Relaxed structures: Li4CaMgSi2

Biaxial strain was applied to Li4CaMgSi2 in the (0001) plane. Positive strain is tensile. Indices refer to the conventional cell of the ordered crystal (R3m). The atoms and the rest of the lattice relaxed, so that the only stress is the imposed one.

Li4CaMgSi2 (R3m), -2% biaxial strain in the (0001) plane, relaxed in PBEsol (VASP):
{"group": "R3m", "cell": {"a": 4.399, "c": 25.925}, "sites": [["Ca", "3a", 0, 0, 0.8679], ["Li", "3a", 0, 0, 0.1168], ["Li", "3a", 0, 0, 0.2755], ["Li", "3a", 0, 0, 0.6434], ["Li", "3a", 0, 0, 0.7579], ["Mg", "3a", 0, 0, 0.3735], ["Si", "3a", 0, 0, 0.4753], ["Si", "3a", 0, 0, 0.9897]]}

Li4CaMgSi2 (R3m), -1% biaxial strain in the (0001) plane, relaxed in PBEsol (VASP):
{"group": "R3m", "cell": {"a": 4.444, "c": 25.596}, "sites": [["Ca", "3a", 0, 0, 0.8682], ["Li", "3a", 0, 0, 0.117], ["Li", "3a", 0, 0, 0.274], ["Li", "3a", 0, 0, 0.6425], ["Li", "3a", 0, 0, 0.7571], ["Mg", "3a", 0, 0, 0.3738], ["Si", "3a", 0, 0, 0.4769], ["Si", "3a", 0, 0, 0.9904]]}

Li4CaMgSi2 (R3m), +1% biaxial strain in the (0001) plane, relaxed in PBEsol (VASP):
{"group": "R3m", "cell": {"a": 4.534, "c": 24.242}, "sites": [["Ca", "3a", 0, 0, 0.8704], ["Li", "3a", 0, 0, 0.1191], ["Li", "3a", 0, 0, 0.2668], ["Li", "3a", 0, 0, 0.6364], ["Li", "3a", 0, 0, 0.7531], ["Mg", "3a", 0, 0, 0.375], ["Si", "3a", 0, 0, 0.4844], ["Si", "3a", 0, 0, 0.9948]]}

Li4CaMgSi2 (R3m), +2% biaxial strain in the (0001) plane, relaxed in PBEsol (VASP):
{"group": "R3m", "cell": {"a": 4.578, "c": 23.44}, "sites": [["Ca", "3a", 0, 0, 0.872], ["Li", "3a", 0, 0, 0.1211], ["Li", "3a", 0, 0, 0.2614], ["Li", "3a", 0, 0, 0.6314], ["Li", "3a", 0, 0, 0.7496], ["Mg", "3a", 0, 0, 0.3759], ["Si", "3a", 0, 0, 0.4904], ["Si", "3a", 0, 0, 0.9983]]}

Li4CaMgSi2 (R3m), +2% biaxial strain in the (0001) plane, other dimensions held, relaxed in PBEsol (VASP):
{"group": "R3m", "cell": {"a": 4.578, "c": 25.167}, "sites": [["Ca", "3a", 0, 0, 0.8686], ["Li", "3a", 0, 0, 0.1181], ["Li", "3a", 0, 0, 0.2712], ["Li", "3a", 0, 0, 0.64], ["Li", "3a", 0, 0, 0.7551], ["Mg", "3a", 0, 0, 0.3747], ["Si", "3a", 0, 0, 0.4802], ["Si", "3a", 0, 0, 0.992]]}
